Computed properties of CdSiPSb (R3m)

CdSiPSb was derived from CdGePSb (R3m; itself made from AlP by substitution) by replacing Ge by Si.

VASP relaxed the cell in PBEsol, with PBE PAW potentials (Si, P, Cd, Sb), a 500 eV cutoff, Gaussian smearing of 0.1 eV. A copy was also relaxed with the machine-learned potential PET-OMAD-S.

Computing times, on virtual CPUs of a shared server
Method | k-points | One run
PBEsol (VASP) | 11×11×11 | 2 min on 1 CPU
PET-OMAD-S | n/a | under 1 s on 1 CPU
One run is the wall time to compute the 4-atom cell from scratch, at fixed geometry with those k-points, plus any analysis of its bands, orbitals and charges, which differs between methods.

A machine-learned potential finds that this structure, once disturbed, distorts and gains at least 146 meV per atom. The density of states is a broadened average over interpolated bands, and can be 20% or more from the value at the Fermi level itself. The formation energy's elemental references include orthorhombic P. The Fermi velocity is from interpolated bands, which at times puts it 10 to 20% too low.

data_CdSiPSb
_symmetry_space_group_name_H-M 'R3m'
_symmetry_Int_Tables_number 160
_cell_length_a 4.029
_cell_length_b 4.029
_cell_length_c 21.491
_cell_angle_alpha 90
_cell_angle_beta 90
_cell_angle_gamma 120
loop_
_atom_site_label
_atom_site_fract_x
_atom_site_fract_y
_atom_site_fract_z
P1 0 0 0.3698
Si1 0 0 0.0063
Cd1 0 0 0.4865
Sb1 0 0 0.8874

Property | Method and value
Formation energy (eV/atom) | PBEsol gives 0.241, PET-OMAD-S gives 0.216
Volume per atom (Å³) | PBEsol gives 25.18, PET-OMAD-S gives 24.97
Density of states at E_F (states/eV per atom) | PBEsol gives 0.57
Mean Fermi velocity (10⁵ m/s) | PBEsol gives 3.8

It has no band gap in PBEsol. Local-orbital RPBE in the program SIESTA disagrees on the volume per atom, giving 27.48 Å³.

At 0 K, PET-OMAD-S finds it unstable against strain. In PBEsol it is unstable against its elements.